Relaxed structures: PdCu

In PdCu, every Cu atom was replaced by Mg or Ca. Each began in the structure of PdCu, and the atoms and the lattice relaxed within its symmetry.

PdCa (Pm-3m), relaxed in optB86b-vdW (VASP):
{"group": "Pm-3m", "cell": {"a": 3.49}, "sites": [["Ca", "1a", 0, 0, 0], ["Pd", "1b", 0.5, 0.5, 0.5]]}

PdCa (Pm-3m), relaxed in LDA (SIESTA):
{"group": "Pm-3m", "cell": {"a": 3.405}, "sites": [["Ca", "1a", 0, 0, 0], ["Pd", "1b", 0.5, 0.5, 0.5]]}
